Relaxed structures: Ag2InGaSe4

In Ag2InGaSe4, every In atom was replaced by Sc, Y, Lu or Bi. Each began in the structure of Ag2InGaSe4, and the atoms and the lattice relaxed within its symmetry.

Ag2InGaSe4 (I-4), relaxed in WC (GPAW):
{"group": "I-4", "cell": {"a": 5.994, "c": 11.52}, "sites": [["Ag", "2a", 0, 0, 0], ["Ag", "2d", 0, 0.5, 0.75], ["Ga", "2c", 0, 0.5, 0.25], ["In", "2b", 0, 0, 0.5], ["Se", "8g", 0.2371, 0.7379, 0.1306]]}

Ag2InGaSe4 (I-4), relaxed in vdW-DF3-opt2 (Quantum ESPRESSO):
{"group": "I-4", "cell": {"a": 6.059, "c": 11.563}, "sites": [["Ag", "2a", 0, 0, 0], ["Ag", "2d", 0, 0.5, 0.75], ["Ga", "2c", 0, 0.5, 0.25], ["In", "2b", 0, 0, 0.5], ["Se", "8g", 0.2357, 0.2638, 0.369]]}

Ag2InGaSe4 (I-4), relaxed in PBE0 (our DFT code):
{"group": "I-4", "cell": {"a": 6.091, "c": 11.48}, "sites": [["Ag", "2a", 0, 0, 0], ["Ag", "2d", 0, 0.5, 0.75], ["Ga", "2c", 0, 0.5, 0.25], ["In", "2b", 0, 0, 0.5], ["Se", "8g", 0.2282, 0.2635, 0.3692]]}

Ag2ScGaSe4 (I-4), relaxed in PBEsol (our DFT code):
{"group": "I-4", "cell": {"a": 5.896, "c": 11.703}, "sites": [["Ag", "2a", 0, 0, 0], ["Ag", "2d", 0, 0.5, 0.75], ["Ga", "2c", 0, 0.5, 0.25], ["Sc", "2b", 0, 0, 0.5], ["Se", "8g", 0.2327, 0.2619, 0.3702]]}

Ag2ScGaSe4 (I-4), relaxed in r2SCAN (our DFT code):
{"group": "I-4", "cell": {"a": 6.003, "c": 11.656}, "sites": [["Ag", "2a", 0, 0, 0], ["Ag", "2d", 0, 0.5, 0.75], ["Ga", "2c", 0, 0.5, 0.25], ["Sc", "2b", 0, 0, 0.5], ["Se", "8g", 0.2265, 0.263, 0.37]]}

Ag2ScGaSe4 (I-4), relaxed in WC (GPAW):
{"group": "I-4", "cell": {"a": 5.908, "c": 11.718}, "sites": [["Ag", "2a", 0, 0, 0], ["Ag", "2d", 0, 0.5, 0.75], ["Ga", "2c", 0, 0.5, 0.25], ["Sc", "2b", 0, 0, 0.5], ["Se", "8g", 0.2331, 0.261, 0.3706]]}

Ag2ScGaSe4 (I-4), relaxed in PBE0 (our DFT code):
{"group": "I-4", "cell": {"a": 6.029, "c": 11.666}, "sites": [["Ag", "2a", 0, 0, 0], ["Ag", "2d", 0, 0.5, 0.75], ["Ga", "2c", 0, 0.5, 0.25], ["Sc", "2b", 0, 0, 0.5], ["Se", "8g", 0.2245, 0.2628, 0.3701]]}

Ag2YGaSe4 (I-4), relaxed in PBEsol (our DFT code):
{"group": "I-4", "cell": {"a": 5.925, "c": 12.152}, "sites": [["Ag", "2a", 0, 0, 0], ["Ag", "2d", 0, 0.5, 0.75], ["Ga", "2c", 0, 0.5, 0.25], ["Se", "8g", 0.2264, 0.7435, 0.1349], ["Y", "2b", 0, 0, 0.5]]}

Ag2YGaSe4 (I-4), relaxed in r2SCAN (our DFT code):
{"group": "I-4", "cell": {"a": 6.034, "c": 12.127}, "sites": [["Ag", "2a", 0, 0, 0], ["Ag", "2d", 0, 0.5, 0.75], ["Ga", "2c", 0, 0.5, 0.25], ["Se", "8g", 0.2252, 0.7373, 0.1351], ["Y", "2b", 0, 0, 0.5]]}

Ag2YGaSe4 (I-4), relaxed in WC (GPAW):
{"group": "I-4", "cell": {"a": 5.934, "c": 12.174}, "sites": [["Ag", "2a", 0, 0, 0], ["Ag", "2d", 0, 0.5, 0.75], ["Ga", "2c", 0, 0.5, 0.25], ["Se", "8g", 0.2274, 0.7439, 0.1345], ["Y", "2b", 0, 0, 0.5]]}

Ag2YGaSe4 (I-4), relaxed in PBE0 (our DFT code):
{"group": "I-4", "cell": {"a": 6.065, "c": 12.115}, "sites": [["Ag", "2a", 0, 0, 0], ["Ag", "2d", 0, 0.5, 0.75], ["Ga", "2c", 0, 0.5, 0.25], ["Se", "8g", 0.2255, 0.7351, 0.1349], ["Y", "2b", 0, 0, 0.5]]}

Ag2LuGaSe4 (I-4), relaxed in PBEsol (our DFT code):
{"group": "I-4", "cell": {"a": 5.929, "c": 11.945}, "sites": [["Ag", "2a", 0, 0, 0], ["Ag", "2d", 0, 0.5, 0.75], ["Ga", "2c", 0, 0.5, 0.25], ["Lu", "2b", 0, 0, 0.5], ["Se", "8g", 0.2307, 0.7394, 0.133]]}

Ag2LuGaSe4 (I-4), relaxed in r2SCAN (our DFT code):
{"group": "I-4", "cell": {"a": 6.035, "c": 11.907}, "sites": [["Ag", "2a", 0, 0, 0], ["Ag", "2d", 0, 0.5, 0.75], ["Ga", "2c", 0, 0.5, 0.25], ["Lu", "2b", 0, 0, 0.5], ["Se", "8g", 0.2298, 0.7329, 0.133]]}

Ag2LuGaSe4 (I-4), relaxed in WC (GPAW):
{"group": "I-4", "cell": {"a": 5.94, "c": 11.968}, "sites": [["Ag", "2a", 0, 0, 0], ["Ag", "2d", 0, 0.5, 0.75], ["Ga", "2c", 0, 0.5, 0.25], ["Lu", "2b", 0, 0, 0.5], ["Se", "8g", 0.2314, 0.74, 0.1326]]}

Ag2LuGaSe4 (I-4), relaxed in PBE0 (our DFT code):
{"group": "I-4", "cell": {"a": 6.065, "c": 11.946}, "sites": [["Ag", "2a", 0, 0, 0], ["Ag", "2d", 0, 0.5, 0.75], ["Ga", "2c", 0, 0.5, 0.25], ["Lu", "2b", 0, 0, 0.5], ["Se", "8g", 0.229, 0.7319, 0.1333]]}

Ag2BiGaSe4 (I-4), relaxed in PBEsol (our DFT code):
{"group": "I-4", "cell": {"a": 6.037, "c": 12.049}, "sites": [["Ag", "2a", 0, 0, 0], ["Ag", "2d", 0, 0.5, 0.75], ["Bi", "2b", 0, 0, 0.5], ["Ga", "2c", 0, 0.5, 0.25], ["Se", "8g", 0.2194, 0.7525, 0.1384]]}

Ag2BiGaSe4 (I-4), relaxed in WC (GPAW):
{"group": "I-4", "cell": {"a": 6.047, "c": 12.073}, "sites": [["Ag", "2a", 0, 0, 0], ["Ag", "2d", 0, 0.5, 0.75], ["Bi", "2b", 0, 0, 0.5], ["Ga", "2c", 0, 0.5, 0.25], ["Se", "8g", 0.2203, 0.753, 0.138]]}

Ag2BiGaSe4 (I-4), relaxed in vdW-DF3-opt2 (Quantum ESPRESSO):
{"group": "I-4", "cell": {"a": 6.107, "c": 12.13}, "sites": [["Ag", "2a", 0, 0, 0], ["Ag", "2d", 0, 0.5, 0.75], ["Bi", "2b", 0, 0, 0.5], ["Ga", "2c", 0, 0.5, 0.25], ["Se", "8g", 0.2197, 0.7502, 0.1382]]}

Ag2BiGaSe4 (I-4), relaxed in PBE0 (our DFT code):
{"group": "I-4", "cell": {"a": 6.149, "c": 12.082}, "sites": [["Ag", "2a", 0, 0, 0], ["Ag", "2d", 0, 0.5, 0.75], ["Bi", "2b", 0, 0, 0.5], ["Ga", "2c", 0, 0.5, 0.25], ["Se", "8g", 0.2197, 0.7427, 0.1378]]}

Ag2BiGaSe4 (I-4), held on the lattice of Ag2InGaSe4, relaxed in HSE06 (our DFT code):
{"group": "I-4", "cell": {"a": 6.094, "c": 11.496}, "sites": [["Ag", "2a", 0, 0, 0], ["Ag", "2d", 0, 0.5, 0.75], ["Bi", "2b", 0, 0, 0.5], ["Ga", "2c", 0, 0.5, 0.25], ["Se", "8g", 0.2192, 0.7471, 0.1385]]}

Ag2BiGaSe4 (I-4), held on the lattice of Ag2InGaSe4, relaxed in PBEsol (our DFT code):
{"group": "I-4", "cell": {"a": 5.984, "c": 11.511}, "sites": [["Ag", "2a", 0, 0, 0], ["Ag", "2d", 0, 0.5, 0.75], ["Bi", "2b", 0, 0, 0.5], ["Ga", "2c", 0, 0.5, 0.25], ["Se", "8g", 0.2189, 0.755, 0.1391]]}

Ag2BiGaSe4 (I-4), held on the lattice of Ag2InGaSe4, relaxed in r2SCAN (our DFT code):
{"group": "I-4", "cell": {"a": 6.079, "c": 11.453}, "sites": [["Ag", "2a", 0, 0, 0], ["Ag", "2d", 0, 0.5, 0.75], ["Bi", "2b", 0, 0, 0.5], ["Ga", "2c", 0, 0.5, 0.25], ["Se", "8g", 0.2182, 0.7494, 0.1391]]}

Ag2BiGaSe4 (I-4), held on the lattice of Ag2InGaSe4, relaxed in WC (GPAW):
{"group": "I-4", "cell": {"a": 5.994, "c": 11.52}, "sites": [["Ag", "2a", 0, 0, 0], ["Ag", "2d", 0, 0.5, 0.75], ["Bi", "2b", 0, 0, 0.5], ["Ga", "2c", 0, 0.5, 0.25], ["Se", "8g", 0.2199, 0.7557, 0.1387]]}

Ag2BiGaSe4 (I-4), held on the lattice of Ag2InGaSe4, relaxed in PBE0 (our DFT code):
{"group": "I-4", "cell": {"a": 6.092, "c": 11.48}, "sites": [["Ag", "2a", 0, 0, 0], ["Ag", "2d", 0, 0.5, 0.75], ["Bi", "2b", 0, 0, 0.5], ["Ga", "2c", 0, 0.5, 0.25], ["Se", "8g", 0.2191, 0.747, 0.1385]]}
